Trigonal ZrV2NiSi2 from first principles

ZrV2NiSi2 was derived from TiV2NiSi2 (R-3m; itself made from NiSi2 by substitution) by replacing Ti by Zr.

The geometry is from r2SCAN (VASP, 500 eV cutoff) under symmetry constraints. Single-point runs followed with TM (VASP). Values from PBEsol (GPAW) and the machine-learned potential SevenNet-l3i5 follow a separate relaxation.

Computing times, on virtual CPUs of a shared Intel Xeon server
Method | k-points | One run
r2SCAN (VASP) | 11×11×11 | not given
r2SCAN (GPAW) | 11×11×11 | 16 min on 8 CPUs
PBEsol (GPAW) | 11×11×11 | 4 min on 8 CPUs
TM (VASP) | 11×11×11 | not given
SevenNet-l3i5 | n/a | under 1 s on 1 CPU
One run is the wall time to compute the 6-atom cell from scratch, at fixed geometry with those k-points, plus any analysis of its bands, orbitals and charges, which differs between methods.

The properties listed below are for a state with no moment on Ni. TM is Tao and Mo's meta-GGA, which comes from an expansion of the density matrix. The density of states is a broadened average over interpolated bands, and can be 20% or more from the value at the Fermi level itself. The k-mesh alone can make changes of about 3% in the density of states, so its trend here is hardly resolved.

The crystal is trigonal (R-3m). Its primitive cell in JSON:
{"lattice_angstrom": [[1.8844, -3.2639, 0.0], [1.8844, 3.2639, 0.0], [-1.8844, 1.088, 8.0809]], "species": ["Si", "Si", "Zr", "V", "V", "Ni"], "fractional": [[0.1919, 0.096, 0.2879], [0.8081, 0.904, 0.7121], [0.0, 0.5, 0.5], [0.7502, 0.3751, 0.1252], [0.2498, 0.6249, 0.8748], [0.0, 0.0, 0.0]]}

Method | Formation energy (eV/atom) | Volume per atom (Å³) | Density of states at E_F (states/eV per atom)
r2SCAN | −0.126 | 16.57 | 0.79
PBEsol | −0.108 | 16.25 | 1.08
SevenNet-l3i5 | −0.124 | 16.31 | n/a
TM | n/a | n/a | 0.98

It has no band gap in r2SCAN, and the states at the Fermi level are mainly V d and Ni d.

At 0 K, SevenNet-l3i5 finds it unstable against strain.